TaCuZn2 (P4/mmm)

The starting structure is a calculated one from the Alexandria database (agm003178164).

VASP relaxed the cell in r2SCAN, with PBE PAW potentials (Cu, Zn, Ta_pv), a 500 eV cutoff, Gaussian smearing of 0.1 eV. That geometry also served for the hybrid HSE06 (VASP). A copy was also relaxed with PBEsol (VASP) and the machine-learned potential MACE-MPA-0.

Computing times, on virtual CPUs of a shared Intel Xeon server
Method | k-points | One run
r2SCAN (VASP) | 13×13×5 | not given
r2SCAN (GPAW) | 13×13×5 | 2.2 min on 4 CPUs
PBEsol (VASP) | 13×13×5 | not given
MS1 (VASP) | 13×13×5 | not given
HSE06 (VASP) | 12×12×6 | not given
MACE-MPA-0 | n/a | under 1 s on 1 CPU
One run is the wall time to compute the 4-atom cell from scratch, at fixed geometry with those k-points, plus any analysis of its bands, orbitals and charges, which differs between methods. HSE06 (VASP) takes its exact exchange from every second k-point along each axis.

The Fermi velocity is from interpolated bands, which at times puts it 10 to 20% too low. HSE06 tends to make a metal's bands too wide and its moments too large, so a GGA is often nearer to measurement. The density of states is a broadened average over interpolated bands, and can be 20% or more from the value at the Fermi level itself.

data_TaCuZn2
_symmetry_space_group_name_H-M 'P4/mmm'
_symmetry_Int_Tables_number 123
_cell_length_a 2.812
_cell_length_b 2.812
_cell_length_c 7.164
_cell_angle_alpha 90
_cell_angle_beta 90
_cell_angle_gamma 90
loop_
_atom_site_label
_atom_site_fract_x
_atom_site_fract_y
_atom_site_fract_z
Cu1 0 0 0.5
Zn1 0.5 0.5 0.2793
Ta1 0 0 0

Property | Method and value
Formation energy (eV/atom) | r2SCAN gives −0.073, PBEsol gives −0.061, MACE-MPA-0 gives −0.053
Volume per atom (Å³) | r2SCAN gives 14.16, PBEsol gives 13.94, MACE-MPA-0 gives 14.41
Bulk modulus (GPa) | PBEsol gives 154, MACE-MPA-0 gives 141
Density of states at E_F (states/eV per atom) | r2SCAN gives 0.36, HSE06 gives 0.27, PBEsol gives 0.37
Shear modulus (GPa) | PBEsol gives 69, MACE-MPA-0 gives 59
Debye temperature from elasticity (K) | PBEsol gives 343, MACE-MPA-0 gives 321
Highest phonon at Γ (cm⁻¹) | PBEsol gives 227, MACE-MPA-0 gives 199
Mean Fermi velocity (10⁵ m/s) | r2SCAN gives 7.0, HSE06 gives 9.3, PBEsol gives 6.6

It has no band gap in r2SCAN. It has none in HSE06 either.

At 0 K, PBEsol finds no imaginary vibration at the zone centre.